Computed properties of Mo3Ag2 (C2/m)

The starting structure is that of Mo (Im-3m), with 2/5 of the Mo replaced by Ag in one ordered arrangement.

How was it computed?
We optimised the atoms and lattice with plane-wave r2SCAN in our DFT code, keeping the symmetry. For comparison we relaxed it with PBEsol (our DFT code) and the machine-learned potential PET-OMAD-S.

Computing times, on virtual CPUs of a shared Intel Xeon (Granite Rapids) server
Method | k-points | One run
r2SCAN (our DFT code) | 9×9×14 | 1.9 min on 4 CPUs
r2SCAN (VASP) | 9×9×14 | not given
PBEsol (our DFT code) | 9×9×14 | 2.2 min on 2 CPUs
r2SCAN+SOC (our DFT code) | 9×9×14 | 8.2 min on 4 CPUs
PET-OMAD-S | n/a | under 1 s on 1 CPU
One run is the wall time to compute the 5-atom cell from scratch, at fixed geometry with those k-points, plus any analysis of its bands, orbitals and charges, which differs between methods.

The density of states is a broadened average over interpolated bands, and can be 20% or more from the value at the Fermi level itself.

What does the calculation predict?
Formation energy (eV/atom): r2SCAN gives 0.508, PBEsol gives 0.448, PET-OMAD-S gives 0.461
Volume per atom (Å³): r2SCAN gives 16.03, PBEsol gives 15.67, PET-OMAD-S gives 15.65
Bulk modulus (GPa): PET-OMAD-S gives 210
Density of states at E_F (states/eV per atom): r2SCAN gives 0.59, PBEsol gives 0.62
Highest phonon at Γ (cm⁻¹): PBEsol gives 211, PET-OMAD-S gives 215

It has no band gap in r2SCAN, and the states at the Fermi level are mainly Mo d. The force field EAM has no result, as it relaxes the parent to another structure.

What is known of its stability?
At 0 K, PBEsol finds no imaginary vibration at the zone centre. In r2SCAN it is unstable against its elements.

Where are the atoms?
The crystal is monoclinic (C2/m). Its primitive cell in POSCAR format:
Mo3Ag2
1.0
6.7362 -2.2624 0.4734
6.7362 2.2624 0.4734
-0.1955 0 2.6162
Mo Ag
3 2
Direct
0 0 0
0.8003 0.8003 0.1419
0.1997 0.1997 0.8581
0.3994 0.3994 0.5454
0.6006 0.6006 0.4546